Relaxed structures: MgZn7Se2Te6

In MgZn7Se2Te6, one Zn atom in 14 (site 6 of 7) was replaced by B, Cu or In. All runs used one cell of 32 atoms, in which the atoms and the lattice relaxed.

MgZn7Se2Te6 (Cm), relaxed in r2SCAN:
{"group": "Cm", "cell": {"a": 14.196, "b": 4.273, "c": 14.781, "beta": 100.14}, "sites": [["Mg", "2a", 0.1404, 0, 0.692], ["Se", "2a", 0.0613, 0.5, 0.0953], ["Se", "2a", 0.3239, 0, 0.7224], ["Te", "2a", 0.0576, 0, 0.336], ["Te", "2a", 0.0605, 0.5, 0.5896], ["Te", "2a", 0.0635, 0, 0.8526], ["Te", "2a", 0.3077, 0, 0.2136], ["Te", "2a", 0.3092, 0.5, 0.4715], ["Te", "2a", 0.3136, 0.5, 0.9676], ["Zn", "2a", 0.118, 0, 0.1771], ["Zn", "2a", 0.1209, 0.5, 0.4317], ["Zn", "2a", 0.1231, 0.5, 0.9501], ["Zn", "2a", 0.369, 0.5, 0.3116], ["Zn", "2a", 0.3721, 0, 0.5694], ["Zn", "2a", 0.3753, 0.5, 0.8081], ["Zn", "2a", 0.384, 0, 0.0613]]}

MgZn7Se2Te6 (started in Cm), relaxed in PBEsol (doubtful: it relaxed to a cell whose proportions differ from the given one's by over 8%):
32
Lattice="-7.0499 2.1216 0.0039 -0.0008 8.4835 0 -4.478 -2.1205 -14.4481" pbc="T T T"
Te -8.982 0.001 -13.979
Te -8.982 4.243 -13.979
Zn -6.345 0 -13.732
Zn -6.345 4.242 -13.732
Te -5.752 2.121 -12.328
Te -5.752 6.363 -12.328
Zn -10.265 4.243 -11.676
Zn -10.266 8.485 -11.676
Se -9.775 2.122 -10.439
Se -9.776 6.364 -10.439
Mg -7.254 2.122 -9.997
Mg -7.255 6.364 -9.997
Te -6.377 0.001 -8.503
Te -6.377 4.243 -8.503
Zn -3.775 0 -8.221
Zn -3.776 4.242 -8.221
Te -3.142 2.121 -6.809
Te -3.142 6.363 -6.809
Zn -7.642 4.243 -6.227
Zn -7.642 8.485 -6.227
Te -6.996 2.122 -4.848
Te -6.996 6.364 -4.848
Zn -4.399 2.121 -4.5
Zn -4.4 6.363 -4.5
Te -3.79 4.241 -3.083
Te -3.791 8.483 -3.083
Zn -1.21 0 -2.558
Zn -1.21 4.242 -2.558
Se -0.62 2.121 -1.383
Se -0.62 6.362 -1.383
Zn -5.259 4.242 -0.884
Zn -5.26 8.484 -0.884

MgZn7Se2Te6 (Cm), relaxed in HSE06:
{"group": "Cm", "cell": {"a": 14.261, "b": 4.291, "c": 14.858, "beta": 100.1}, "sites": [["Mg", "2a", 0.1399, 0, 0.6919], ["Se", "2a", 0.0614, 0.5, 0.0951], ["Se", "2a", 0.3229, 0, 0.7222], ["Te", "2a", 0.058, 0, 0.3364], ["Te", "2a", 0.0608, 0.5, 0.5903], ["Te", "2a", 0.0632, 0, 0.8519], ["Te", "2a", 0.308, 0, 0.2137], ["Te", "2a", 0.3096, 0.5, 0.4716], ["Te", "2a", 0.3134, 0.5, 0.9675], ["Zn", "2a", 0.1182, 0, 0.1773], ["Zn", "2a", 0.1212, 0.5, 0.4323], ["Zn", "2a", 0.1228, 0.5, 0.9495], ["Zn", "2a", 0.3693, 0.5, 0.3117], ["Zn", "2a", 0.3723, 0, 0.5696], ["Zn", "2a", 0.3749, 0.5, 0.8078], ["Zn", "2a", 0.3839, 0, 0.0612]]}

B substituting for Zn (site 6 of 7) in MgZn7Se2Te6 (Cm), 1 in 14, relaxed in r2SCAN:
32
Lattice="-7.0337 2.1475 0.0222 -0.0065 8.5682 -0.0086 -4.4233 -2.124 -14.3508" pbc="T T T"
Te -9.009 4.298 -13.973
Te -8.942 0.022 -13.877
Zn -6.342 4.358 -13.755
Zn -6.298 -0.058 -13.7
Te -5.725 2.166 -12.386
Te -5.757 6.42 -12.216
Zn -10.23 4.308 -11.617
Zn -10.236 8.575 -11.57
Se -9.72 2.172 -10.377
Se -9.73 6.428 -10.357
Mg -7.187 2.162 -9.998
Mg -7.222 6.438 -9.849
Te -6.355 0.061 -8.415
Te -6.384 4.257 -8.394
Zn -3.736 0.025 -8.172
Zn -3.767 4.28 -8.161
Te -3.112 6.44 -6.785
Te -3.135 2.152 -6.722
Zn -7.612 4.3 -6.056
Zn -7.613 8.593 -6.103
Te -6.908 6.467 -4.747
Te -7.038 2.147 -4.562
Zn -4.331 2.135 -4.374
Zn -4.288 6.442 -4.443
Te -3.725 4.296 -3.044
Te -3.508 8.571 -3.024
B -1.157 0.005 -2.533
Zn -1.125 4.298 -2.423
Se -0.699 1.893 -1.533
Se -0.66 6.695 -1.549
Zn -5.308 4.227 -0.937
Zn -5.25 8.618 -0.929

B substituting for Zn (site 6 of 7) in MgZn7Se2Te6 (Cm), 1 in 14, relaxed in PBEsol (doubtful: it relaxed to a cell whose proportions differ from the given one's by over 8%):
32
Lattice="-6.9902 2.1341 0.0247 -0.0123 8.496 -0.0163 -4.3843 -2.09 -14.2395" pbc="T T T"
Te -8.963 4.287 -13.881
Te -8.876 0.047 -13.76
Zn -6.317 4.353 -13.67
Zn -6.254 -0.056 -13.601
Te -5.684 2.17 -12.333
Te -5.73 6.378 -12.12
Zn -10.169 4.288 -11.54
Zn -10.18 8.516 -11.486
Se -9.671 2.173 -10.305
Se -9.685 6.39 -10.286
Mg -7.138 2.156 -9.947
Mg -7.185 6.396 -9.753
Te -6.297 0.088 -8.332
Te -6.341 4.221 -8.307
Zn -3.695 0.04 -8.106
Zn -3.74 4.252 -8.101
Te -3.102 2.149 -6.664
Te -3.084 6.396 -6.741
Zn -7.563 8.531 -6.054
Zn -7.557 4.279 -5.987
Te -6.848 6.432 -4.696
Te -6.982 2.135 -4.513
Zn -4.246 6.392 -4.415
Zn -4.293 2.117 -4.335
Te -3.696 4.266 -3.016
Te -3.463 8.5 -3.002
B -1.14 -0.006 -2.522
Zn -1.12 4.253 -2.403
Se -0.665 6.66 -1.552
Se -0.696 1.85 -1.529
Zn -5.281 4.187 -0.934
Zn -5.222 8.565 -0.937

B substituting for Zn (site 6 of 7) in MgZn7Se2Te6 (Cm), 1 in 14, relaxed in HSE06:
32
Lattice="-7.0357 2.1529 0.0241 0.0079 8.6373 -0.0007 -4.4308 -2.1617 -14.3819" pbc="T T T"
Te -9.015 4.312 -14.014
Te -8.945 0.01 -13.91
Zn -6.339 4.387 -13.782
Zn -6.291 -0.076 -13.736
Te -5.734 2.171 -12.416
Te -5.757 6.457 -12.226
Zn -10.232 4.324 -11.647
Zn -10.228 8.62 -11.588
Se -9.714 2.169 -10.407
Se -9.719 6.454 -10.374
Mg -7.179 2.166 -10.017
Mg -7.209 6.469 -9.852
Te -6.368 0.046 -8.446
Te -6.399 4.269 -8.404
Zn -3.739 0.014 -8.195
Zn -3.77 4.299 -8.173
Te -3.11 6.477 -6.806
Te -3.148 2.153 -6.73
Zn -7.606 8.63 -6.108
Zn -7.617 4.325 -6.042
Te -6.916 6.503 -4.733
Te -7.057 2.132 -4.56
Zn -4.29 6.465 -4.453
Zn -4.328 2.146 -4.358
Te -3.706 4.318 -3.047
Te -3.463 8.612 -3.034
B -1.155 -0.02 -2.542
Zn -1.088 4.317 -2.345
Se -0.71 1.854 -1.557
Se -0.652 6.775 -1.562
Zn -5.32 4.26 -0.956
Zn -5.233 8.701 -0.92

Cu substituting for Zn (site 6 of 7) in MgZn7Se2Te6 (Cm), 1 in 14, relaxed in r2SCAN:
32
Lattice="-7.0605 2.1227 0.0081 0.0058 8.5102 0.0009 -4.4793 -2.132 -14.557" pbc="T T T"
Te -9.002 -0.006 -14.098
Te -8.992 4.253 -14.096
Zn -6.342 0.002 -13.861
Zn -6.327 4.247 -13.863
Te -5.761 2.124 -12.412
Te -5.76 6.379 -12.421
Zn -10.269 4.247 -11.772
Zn -10.27 8.502 -11.772
Se -9.768 2.119 -10.513
Se -9.764 6.374 -10.511
Mg -7.248 2.121 -10.072
Mg -7.242 6.375 -10.076
Te -6.386 -0.008 -8.568
Te -6.382 4.247 -8.562
Zn -3.771 -0.005 -8.29
Zn -3.763 4.247 -8.288
Te -3.134 6.377 -6.851
Te -3.138 2.119 -6.844
Zn -7.617 4.219 -6.251
Zn -7.624 8.529 -6.259
Te -7.008 6.378 -4.867
Te -7.047 2.114 -4.806
Zn -4.422 2.108 -4.523
Zn -4.398 6.397 -4.52
Te -3.798 4.251 -3.105
Te -3.742 8.512 -3.099
Cu -1.215 -0.001 -2.554
Zn -1.191 4.255 -2.528
Se -0.652 2.105 -1.414
Se -0.642 6.414 -1.422
Zn -5.306 4.257 -0.904
Zn -5.28 8.509 -0.93

Cu substituting for Zn (site 6 of 7) in MgZn7Se2Te6 (Cm), 1 in 14, relaxed in PBEsol (doubtful: it relaxed to a cell whose proportions differ from the given one's by over 8%):
32
Lattice="-7.0182 2.1024 0.003 0.0036 8.4218 0.0008 -4.4621 -2.1086 -14.4719" pbc="T T T"
Te -8.954 -0.007 -14.021
Te -8.944 4.212 -14.019
Zn -6.316 0.002 -13.793
Zn -6.302 4.204 -13.795
Te -5.732 2.103 -12.351
Te -5.733 6.314 -12.359
Zn -10.215 4.206 -11.714
Zn -10.218 8.416 -11.715
Se -9.732 2.1 -10.46
Se -9.729 6.311 -10.458
Mg -7.217 2.101 -10.023
Mg -7.212 6.311 -10.025
Te -6.343 -0.005 -8.503
Te -6.339 4.205 -8.498
Zn -3.747 -0.002 -8.238
Zn -3.74 4.204 -8.236
Te -3.117 2.098 -6.797
Te -3.117 6.313 -6.802
Zn -7.576 4.174 -6.212
Zn -7.584 8.447 -6.219
Te -7.008 2.095 -4.764
Te -6.97 6.314 -4.836
Zn -4.407 2.08 -4.504
Zn -4.379 6.338 -4.492
Te -3.779 4.205 -3.086
Te -3.711 8.425 -3.073
Cu -1.212 0.001 -2.536
Zn -1.192 4.212 -2.512
Se -0.649 2.07 -1.417
Se -0.641 6.358 -1.423
Zn -5.278 4.214 -0.905
Zn -5.256 8.42 -0.939

Cu substituting for Zn (site 6 of 7) in MgZn7Se2Te6 (Cm), 1 in 14, relaxed in HSE06:
32
Lattice="-7.0956 2.1276 -0.0008 0.0077 8.5358 0.0001 -4.5203 -2.138 -14.6532" pbc="T T T"
Te -9.058 -0.007 -14.195
Te -9.042 4.265 -14.189
Zn -6.384 0.004 -13.951
Zn -6.365 4.258 -13.949
Te -5.799 2.13 -12.482
Te -5.797 6.4 -12.496
Zn -10.326 4.259 -11.855
Zn -10.327 8.527 -11.858
Se -9.815 2.124 -10.587
Se -9.81 6.393 -10.588
Mg -7.283 6.394 -10.153
Mg -7.29 2.126 -10.145
Te -6.434 -0.009 -8.637
Te -6.429 4.26 -8.635
Zn -3.805 -0.005 -8.353
Zn -3.795 4.26 -8.353
Te -3.171 2.126 -6.892
Te -3.165 6.396 -6.899
Zn -7.67 4.229 -6.311
Zn -7.676 8.554 -6.317
Te -7.096 2.12 -4.853
Te -7.059 6.395 -4.912
Zn -4.461 2.113 -4.56
Zn -4.438 6.417 -4.558
Te -3.824 4.264 -3.13
Te -3.773 8.536 -3.128
Cu -1.227 -0.003 -2.566
Zn -1.2 4.269 -2.541
Se -0.65 2.12 -1.418
Se -0.64 6.424 -1.424
Zn -5.333 4.272 -0.914
Zn -5.306 8.529 -0.942

In substituting for Zn (site 6 of 7) in MgZn7Se2Te6 (Cm), 1 in 14, relaxed in r2SCAN:
32
Lattice="-7.1322 2.1682 -0.0095 0.0008 8.6753 -0.0075 -4.5546 -2.1565 -14.6269" pbc="T T T"
Te -9.091 0.013 -14.185
Te -9.028 4.344 -14.113
Zn -6.43 0.064 -13.837
Zn -6.39 4.284 -13.788
Te -5.799 6.529 -12.518
Te -5.817 2.157 -12.36
Zn -10.369 4.338 -11.8
Zn -10.373 8.692 -11.843
Se -9.879 2.166 -10.575
Se -9.878 6.527 -10.604
Mg -7.34 6.524 -10.188
Mg -7.365 2.17 -10.057
Te -6.477 4.381 -8.685
Te -6.485 -0.022 -8.65
Zn -3.846 4.358 -8.369
Zn -3.858 -0.002 -8.346
Te -3.233 2.184 -6.956
Te -3.221 6.51 -6.931
Zn -7.791 4.381 -6.411
Zn -7.771 8.654 -6.369
Te -7.112 2.201 -5.076
Te -7.143 6.498 -4.973
Zn -4.507 2.213 -4.629
Zn -4.521 6.476 -4.617
Te -3.862 4.344 -3.167
Te -4.027 8.683 -3.223
Zn -1.249 4.334 -2.631
In -1.207 -0.007 -2.42
Se -0.551 2.405 -1.284
Se -0.569 6.259 -1.263
Zn -5.237 4.384 -0.876
Zn -5.263 8.622 -0.865

In substituting for Zn (site 6 of 7) in MgZn7Se2Te6 (Cm), 1 in 14, relaxed in PBEsol (doubtful: it relaxed to a cell whose proportions differ from the given one's by over 8%):
32
Lattice="-7.0871 2.1523 -0.0109 -0.0009 8.606 -0.0105 -4.5264 -2.1332 -14.5245" pbc="T T T"
Te -9.034 0.02 -14.087
Te -8.976 4.316 -14.018
Zn -6.395 0.067 -13.747
Zn -6.359 4.254 -13.696
Te -5.763 6.483 -12.445
Te -5.785 2.142 -12.278
Zn -10.312 8.629 -11.767
Zn -10.31 4.308 -11.725
Se -9.834 2.155 -10.508
Se -9.835 6.481 -10.54
Mg -7.301 6.478 -10.128
Mg -7.326 2.157 -9.98
Te -6.435 -0.022 -8.575
Te -6.426 4.356 -8.616
Zn -3.827 0.001 -8.283
Zn -3.816 4.328 -8.308
Te -3.208 2.171 -6.908
Te -3.193 6.463 -6.881
Zn -7.74 4.352 -6.366
Zn -7.719 8.589 -6.318
Te -7.06 2.191 -5.04
Te -7.091 6.45 -4.937
Zn -4.473 2.199 -4.598
Zn -4.486 6.426 -4.587
Te -4.006 8.619 -3.202
Te -3.837 4.311 -3.144
Zn -1.245 4.299 -2.62
In -1.204 -0.01 -2.411
Se -0.549 2.38 -1.282
Se -0.568 6.212 -1.259
Zn -5.206 4.345 -0.873
Zn -5.232 8.557 -0.86

In substituting for Zn (site 6 of 7) in MgZn7Se2Te6 (Cm), 1 in 14, relaxed in HSE06:
32
Lattice="-7.1675 2.1775 -0.0174 0.0001 8.7101 -0.0047 -4.5943 -2.1695 -14.6929" pbc="T T T"
Te -9.142 0.009 -14.255
Te -9.074 4.361 -14.177
Zn -6.467 0.064 -13.895
Zn -6.423 4.297 -13.846
Te -5.838 6.552 -12.562
Te -5.854 2.163 -12.404
Zn -10.429 4.352 -11.865
Zn -10.434 8.725 -11.907
Se -9.924 6.55 -10.656
Se -9.923 2.172 -10.629
Mg -7.38 6.545 -10.233
Mg -7.403 2.177 -10.103
Te -6.531 -0.026 -8.705
Te -6.527 4.394 -8.732
Zn -3.892 -0.006 -8.389
Zn -3.882 4.371 -8.41
Te -3.27 2.189 -6.99
Te -3.252 6.533 -6.966
Zn -7.849 4.389 -6.446
Zn -7.822 8.69 -6.408
Te -7.174 2.204 -5.099
Te -7.196 6.52 -5.01
Zn -4.562 2.222 -4.653
Zn -4.565 6.503 -4.641
Te -4.058 8.718 -3.25
Te -3.887 4.361 -3.188
Zn -1.257 4.352 -2.64
In -1.23 -0.005 -2.411
Se -0.546 2.421 -1.282
Se -0.564 6.279 -1.263
Zn -5.259 4.408 -0.883
Zn -5.286 8.655 -0.879
